Relaxed structures: Mg2Er

Films of Mg2Er with (10-10) faces were cut to different thicknesses. Each has the bulk's composition, and bare surfaces. The in-plane lattice was held at the bulk's, and all atoms relaxed.

Mg2Er (P63/mmc), spin-polarized, relaxed in PBEsol (our DFT code):
{"group": "P6_3/mmc", "cell": {"a": 6.075, "c": 9.81}, "sites": [["Er", "4f", "1/3", "2/3", 0.0624], ["Mg", "2a", 0, 0, 0], ["Mg", "6h", 0.1699, 0.3399, 0.75]]}

Mg2Er (P63/mmc), spin-polarized, relaxed in r2SCAN (VASP):
{"group": "P6_3/mmc", "cell": {"a": 6.045, "c": 9.836}, "sites": [["Er", "4f", "1/3", "2/3", 0.0643], ["Mg", "2a", 0, 0, 0], ["Mg", "6h", 0.1704, 0.3408, 0.75]]}

The (10-10) surface of Mg2Er (P63/mmc), 5.3 Å film, spin-polarized, relaxed in PBEsol (our DFT code):
12
Lattice="6.0745 0 0 0 9.8103 0 0 0 16.5764" pbc="T T F"
Mg 3.037 2.453 6.391
Er 0 0.65 6.715
Er 0 4.255 6.715
Mg 1.464 7.358 7.45
Mg 4.61 7.358 7.45
Mg 3.037 0 8.288
Mg 3.037 4.905 8.288
Mg 1.464 2.453 9.126
Mg 4.61 2.453 9.126
Er 0 5.555 9.861
Er 0 9.16 9.861
Mg 3.037 7.358 10.185
